Orthorhombic TlGaTe2 from first principles

This crystal was modelled from CsAlTe2 (Ama2) by replacing Al by Ga, then replacing Cs by Tl.

We optimised the atoms and lattice with plane-wave HSE06 in VASP, keeping the symmetry. For comparison we relaxed it with r2SCAN (VASP) and the machine-learned potential PET-MAD-S 1.6.

Computing times, on virtual CPUs of a shared Intel Xeon server
Method | k-points | One run
HSE06 (VASP) | 3×3×3 | 5.2 min on 16 CPUs
r2SCAN (VASP) | 4×4×4 | 3.3 min on 2 CPUs
mBJ (VASP) | 4×4×4 | 5.9 min on 2 CPUs
HSEsol (VASP) | 3×3×3 | 5.4 min on 12 CPUs
PET-MAD-S 1.6 | n/a | under 1 s on 1 CPU
One run is the wall time to compute the 8-atom cell from scratch, at fixed geometry with those k-points, plus any analysis of its bands, orbitals and charges, which differs between methods. Semilocal runs correct the energies, forces and stresses of HSE06 (VASP) and HSEsol (VASP) for a coarse k-mesh, and a single run's time leaves them out.

A machine-learned potential finds that this structure, once disturbed, distorts and gains at least 17 meV per atom. Spin-orbit coupling is left out of the properties listed below, though the crystal holds Te and Tl. The HSE06 k-mesh is coarse, which can put its gap about 0.05 eV off.

Property | HSE06 | r2SCAN | PET-MAD-S 1.6
Band gap (eV) | 1.38 | 0.72 | n/a
Formation energy (eV/atom) | −0.378 | −0.345 | −0.359
Volume per atom (Å³) | 43.31 | 40.86 | 41.14
Harmonic-mean electron mass (m_e) | 0.479 | 0.382 | n/a
Harmonic-mean hole mass (m_e) | 0.78 | n/a | n/a
Highest TO phonon at Γ (cm⁻¹) | n/a | n/a | 246

In HSE06 the gap is direct; the valence edge is mainly Te p; the conduction edge is mainly Ga s and Te p. PBEsol in the program VASP disagrees on the band gap, giving 0.19 eV.

A sample of this composition has been made, with a cell that fits I4/mcm (quoted by Panich, 2008).

At 0 K, PBEsol in the program VASP finds no imaginary vibration at the zone centre, though PET-MAD-S 1.6 finds a vibration that is very soft or unstable.

Orthorhombic, Ama2 (No. 40), with a = 6.752 Å, b = 14.290 Å, c = 7.182 Å
Ga 4a (0, 0, 0.626)
Te 4b (3/4, 0.1113, 0.459), 4b (1/4, 0.0934, 0.847)
Tl 4b (1/4, 0.3693, 0.485)